Monoclinic Ag2HgCl2Br2 from first principles

The starting structure is a calculated one from the Open Quantum Materials Database.

Method
Structure relaxed by r2SCAN in our DFT code. Also run on that structure: G0W0@r2SCAN (VASP). Relaxed separately: PBEsol (our DFT code).

Computing times, on virtual CPUs of a shared AMD EPYC server
Method | k-points | One run
r2SCAN (our DFT code) | 5×5×6 | 99 s on 1 CPU
PBEsol (our DFT code) | 5×5×6 | 64 s on 1 CPU
SCAN (VASP) | 5×5×6 | not given
mTASK (VASP) | 5×5×6 | not given
HSE06 (VASP) | 3×3×4 | not given
DD-PBE0 (our DFT code) | 3×3×4 | 68 s on 1 CPU
G0W0@r2SCAN (VASP) | 3×3×3 | not given
evGW@r2SCAN (VASP) | 2×2×3 | not given
One run is the wall time to compute the 7-atom cell from scratch, at fixed geometry with those k-points, plus any analysis of its bands, orbitals and charges, which differs between methods. One run of DD-PBE0 (our DFT code) leaves out the run for its permittivity.

The G0W0@r2SCAN gap is rough, as its basis and k-mesh aren't fully converged. Spin-orbit coupling is left out of the properties listed below, though the crystal holds Hg. The formation energy's elemental references include the Br2 molecule.

Properties
Property | Method and value
Band gap (eV) | r2SCAN gives 1.60, G0W0@r2SCAN gives 2.95, PBEsol gives 1.12
Formation energy (eV/atom) | r2SCAN gives −0.614, PBEsol gives −0.485
Volume per atom (Å³) | r2SCAN gives 29.83, PBEsol gives 28.94
Bulk modulus (GPa) | PBEsol gives 10

In r2SCAN the gap is direct; the valence edge is mainly Ag d and Br p. evGW@r2SCAN tends to overestimate gaps. The self-consistent evGW@r2SCAN in the program VASP gives a band gap of 3.59 eV. The machine-learned potential MACE-MPA-0 disagrees on the volume per atom, giving 33.16 Å³. The tight-binding model GFN1-xTB disagrees on the volume per atom, giving 32.32 Å³.

Stability
At 0 K, r2SCAN finds a vibration that is very soft or unstable.

Structure
data_Ag2HgCl2Br2
_symmetry_space_group_name_H-M 'C2'
_symmetry_Int_Tables_number 5
_cell_length_a 8.433
_cell_length_b 11.456
_cell_length_c 5.987
_cell_angle_alpha 90
_cell_angle_beta 133.78
_cell_angle_gamma 90
loop_
_atom_site_label
_atom_site_fract_x
_atom_site_fract_y
_atom_site_fract_z
Cl1 0.2481 0.6281 0.0244
Br1 0.2372 0.3652 0.5135
Ag1 0 0.0175 0
Ag2 0 0.7349 0.5
Hg1 0 0.4844 0